Relaxed structures: Si

In pure Si at 10 GPa, every Si atom was replaced by Ge or Bi. Each began in the structure of Si, and the atoms and the lattice relaxed at 10 GPa within its symmetry.

Ge (Pm-3m), at 10 GPa, relaxed in PBE (GPAW):
{"group": "Pm-3m", "cell": {"a": 2.609}, "sites": [["Ge", "1a", 0, 0, 0]]}

Bi (Pm-3m), at 10 GPa, relaxed in PBE (GPAW):
{"group": "Pm-3m", "cell": {"a": 3.114}, "sites": [["Bi", "1a", 0, 0, 0]]}
